Crystal record: Zr2Au2Al3Ga (Fmmm)

Zr2Au2Al3Ga was built from TiAuAl2 (P4/mmm) by replacing 25% of the Al by Ga in an ordered pattern, then replacing Ti by Zr.

How was it computed?
VASP relaxed the cell in r2SCAN, with PBE PAW potentials (Al, Ga_d, Zr_sv, Au), a 500 eV cutoff, Gaussian smearing of 0.1 eV. A copy was also relaxed with the machine-learned potential PET-MAD-S 1.6.

Computing times, on virtual CPUs of a shared Intel Xeon server
Method | k-points | One run
r2SCAN (VASP) | 9×9×9 | 4.3 min on 4 CPUs
PET-MAD-S 1.6 | n/a | under 1 s on 1 CPU
One run is the wall time to compute the 8-atom cell from scratch, at fixed geometry with those k-points, plus any analysis of its bands, orbitals and charges, which differs between methods.

The density of states is a broadened average over interpolated bands, and can be 20% or more from the value at the Fermi level itself.

Where are the atoms?
The crystal is orthorhombic (Fmmm). Its primitive cell in POSCAR format:
Zr2Au2Al3Ga
1.0
4.2273 0 3.9738
0 4.1382 3.9738
-4.2273 0 3.9738
Ga Al Zr Au
1 3 2 2
Direct
0 0.5 0
0.5 0.5 0.5
0.5 0 0
0 0 0.5
0 0 0
0.5 0 0.5
0 0.5 0.5
0.5 0.5 0

What is known of its stability?
At 0 K, PET-MAD-S 1.6 finds no imaginary vibration in a supercell of 64 atoms.

What does the calculation predict?
Property | r2SCAN | PET-MAD-S 1.6
Formation energy (eV/atom) | −0.598 | −0.593
Volume per atom (Å³) | 17.38 | 17.22
Bulk modulus (GPa) | n/a | 110
Density of states at E_F (states/eV per atom) | 0.38 | n/a

It has no band gap in r2SCAN.